Relaxed structures: AlN

Films of AlN with (11-20) faces were cut to different thicknesses. Each has the bulk's composition, and bare surfaces. The in-plane lattice was held at the bulk's, and all atoms relaxed.

The (11-20) surface of AlN (P63/mmc), 5.0 Å film, relaxed in PBE:
12
Lattice="4.1869 0 0 0 5.7406 0 0 0 16.3143" pbc="T T F"
N 3.14 0.995 6.466
N 1.047 4.746 6.466
Al 1.047 0.878 6.574
Al 3.14 4.863 6.574
N 1.047 1.914 8.157
Al 3.14 1.915 8.157
Al 1.047 3.826 8.157
N 3.14 3.827 8.157
Al 1.047 0.878 9.74
Al 3.14 4.863 9.74
N 3.14 0.995 9.848
N 1.047 4.746 9.848

The (11-20) surface of AlN (P63/mmc), 6.6 Å film, relaxed in PBE:
16
Lattice="4.1869 0 0 0 5.7406 0 0 0 17.9715" pbc="T T F"
N 3.14 0.99 6.462
N 1.047 4.75 6.462
Al 1.047 0.878 6.585
Al 3.14 4.862 6.585
Al 3.14 1.919 8.126
Al 1.047 3.821 8.126
N 1.047 1.909 8.165
N 3.14 3.832 8.165
Al 1.047 0.951 9.846
N 3.14 0.962 9.806
N 1.047 4.779 9.806
Al 3.14 4.79 9.846
Al 3.14 1.992 11.387
Al 1.047 3.748 11.387
N 1.047 1.88 11.509
N 3.14 3.861 11.509

The (11-20) surface of AlN (P63/mmc), 8.3 Å film, relaxed in PBE:
20
Lattice="4.1869 0 0 0 5.7406 0 0 0 19.6287" pbc="T T F"
N 3.14 0.99 6.464
N 1.047 4.751 6.464
Al 1.047 0.879 6.582
Al 3.14 4.861 6.582
Al 3.14 1.916 8.133
Al 1.047 3.825 8.133
N 1.047 1.914 8.16
N 3.14 3.827 8.16
Al 1.047 0.949 9.814
N 3.14 0.968 9.814
N 1.047 4.773 9.814
Al 3.14 4.792 9.814
N 1.047 1.914 11.469
Al 3.14 1.916 11.496
Al 1.047 3.825 11.496
N 3.14 3.827 11.469
Al 1.047 0.879 13.047
Al 3.14 4.861 13.047
N 3.14 0.99 13.165
N 1.047 4.751 13.165

The (11-20) surface of AlN (P63/mmc), 9.9 Å film, relaxed in PBE:
24
Lattice="4.1869 0 0 0 5.7406 0 0 0 21.2859" pbc="T T F"
N 3.14 0.99 6.463
N 1.047 4.751 6.463
Al 1.047 0.879 6.582
Al 3.14 4.861 6.582
Al 3.14 1.915 8.131
Al 1.047 3.825 8.131
N 1.047 1.914 8.161
N 3.14 3.827 8.161
Al 1.047 0.952 9.821
N 3.14 0.963 9.81
N 1.047 4.778 9.81
Al 3.14 4.789 9.821
N 1.047 1.908 11.476
Al 3.14 1.918 11.465
Al 1.047 3.822 11.465
N 3.14 3.833 11.476
N 3.14 0.957 13.125
N 1.047 4.784 13.125
Al 1.047 0.955 13.155
Al 3.14 4.786 13.155
Al 3.14 1.991 14.703
Al 1.047 3.75 14.703
N 1.047 1.881 14.822
N 3.14 3.86 14.822
